Relaxed structures: BaZrAg2Sb4

In BaZrAg2Sb4, one Zr atom in 4 was replaced by Sc, Hf or W. All runs used one cell of 32 atoms, in which the atoms and the lattice relaxed.

BaZrAg2Sb4 (P4mm), relaxed in LDA (VASP):
{"group": "P4mm", "cell": {"a": 4.249, "c": 10.968}, "sites": [["Ag", "2c", 0, 0.5, 0.0209], ["Ba", "1a", 0, 0, 0.7268], ["Sb", "1a", 0, 0, 0.1894], ["Sb", "1b", 0.5, 0.5, 0.8612], ["Sb", "2c", 0, 0.5, 0.4617], ["Zr", "1b", 0.5, 0.5, 0.2575]]}

Sc substituting for Zr in BaZrAg2Sb4 (P4mm), 1 in 4, relaxed in LDA (VASP):
{"group": "I4mm", "cell": {"a": 8.513, "c": 21.884}, "sites": [["Ag", "8d", 0, 0.2486, 0.2397], ["Ag", "8d", 0, 0.2515, 0.7386], ["Ba", "8c", 0.2493, 0.2493, 0.8865], ["Sb", "2a", 0, 0, 0.3204], ["Sb", "2a", 0, 0, 0.8174], ["Sb", "4b", 0, 0.5, 0.3191], ["Sb", "8c", 0.2483, 0.2483, 0.1552], ["Sb", "8d", 0, 0.2498, 0.0187], ["Sb", "8d", 0, 0.2504, 0.5196], ["Sc", "2a", 0, 0, 0.6244], ["Zr", "2a", 0, 0, 0.1228], ["Zr", "4b", 0, 0.5, 0.1215]]}

Hf substituting for Zr in BaZrAg2Sb4 (P4mm), 1 in 4, relaxed in LDA (VASP):
{"group": "I4mm", "cell": {"a": 8.501, "c": 21.894}, "sites": [["Ag", "8d", 0, 0.2488, 0.7398], ["Ag", "8d", 0, 0.2509, 0.2389], ["Ba", "8c", 0.2493, 0.2493, 0.3867], ["Hf", "2a", 0, 0, 0.6217], ["Sb", "2a", 0, 0, 0.3184], ["Sb", "2a", 0, 0, 0.8205], ["Sb", "4b", 0, 0.5, 0.3194], ["Sb", "8c", 0.249, 0.249, 0.655], ["Sb", "8d", 0, 0.2493, 0.019], ["Sb", "8d", 0, 0.2498, 0.5199], ["Zr", "2a", 0, 0, 0.1213], ["Zr", "4b", 0, 0.5, 0.1211]]}

W substituting for Zr in BaZrAg2Sb4 (P4mm), 1 in 4, relaxed in LDA (VASP):
{"group": "I4mm", "cell": {"a": 8.537, "c": 21.561}, "sites": [["Ag", "8d", 0, 0.2456, 0.7422], ["Ag", "8d", 0, 0.2598, 0.2364], ["Ba", "8c", 0.2463, 0.2463, 0.3862], ["Sb", "2a", 0, 0, 0.3095], ["Sb", "2a", 0, 0, 0.8259], ["Sb", "4b", 0, 0.5, 0.3214], ["Sb", "8c", 0.239, 0.239, 0.654], ["Sb", "8d", 0, 0.2474, 0.5212], ["Sb", "8d", 0, 0.2484, 0.0206], ["W", "2a", 0, 0, 0.6118], ["Zr", "2a", 0, 0, 0.123], ["Zr", "4b", 0, 0.5, 0.1224]]}
